Trigonal Zr2Cu3Si from first principles

This crystal was derived from Zr2Rh3Si (R-3m) by replacing Rh by Cu.

The geometry is from r2SCAN (our DFT code, 500 eV cutoff) under symmetry constraints. Single-point runs followed with the hybrid HSE06 (our DFT code).

Computing times, on virtual CPUs of a shared AMD EPYC server
Method | k-points | One run
r2SCAN (our DFT code) | 8×8×8 | 75 s on 1 CPU
r2SCAN (our DFT code, second run) | 8×8×8 | 48 s on 1 CPU
HSE06 (our DFT code) | 7×7×7 | 34 s on 8 CPUs
One run is the wall time to compute the 6-atom cell from scratch, at fixed geometry with those k-points, plus any analysis of its bands, orbitals and charges, which differs between methods.

r2SCAN tends to overstate a metal's moments. The plasma energy is the unscreened one, from the bands' slopes on the Fermi surface, which was sampled on a fine grid of its own, and not on the k-mesh. It is not the plasmon's energy, which is shifted by transitions between bands. Among metals that have been measured, Drude fits to optical data mostly come within 10% of such values for simple and noble metals. They are up to about 40% lower for transition metals and their compounds, and lower still for strongly correlated ones. The mean over directions is a root mean square. HSE06 tends to make a metal's bands too wide and its moments too large, so a GGA is often nearer to measurement. The spins were started parallel, and another order may lie lower. A review of the runs doubts the spin moment per atom from LDA (VASP), as a missing or small moment may come from starting with too little spin, or none.

Property | r2SCAN | HSE06
Formation energy (eV/atom) | −0.375 | n/a
Spin moment per atom (μB) | 0.36 | 0.39
Volume per atom (Å³) | 14.99 | n/a
Drude plasma energy (mean over directions), in eV | 3.86 | n/a

It has no band gap in r2SCAN. It has none in HSE06 either. Local-orbital PBEsol in the program CP2K disagrees on the spin moment per atom, giving 0.00 μB. LDA in the program VASP disagrees on the spin moment per atom, giving 0.00 μB.

At 0 K, PBEsol in our DFT code finds no imaginary vibration at the zone centre.

The crystal is trigonal (R-3m). Its primitive cell in JSON:
{"lattice_angstrom": [[2.52, 1.4549, 4.0873], [-2.52, 1.4549, 4.0873], [0.0, -2.9099, 4.0873]], "species": ["Si", "Zr", "Zr", "Cu", "Cu", "Cu"], "fractional": [[0.0, 0.0, 0.0], [0.3742, 0.3742, 0.3742], [0.6258, 0.6258, 0.6258], [0.0, 0.0, 0.5], [0.5, 0.0, 0.0], [0.0, 0.5, 0.0]]}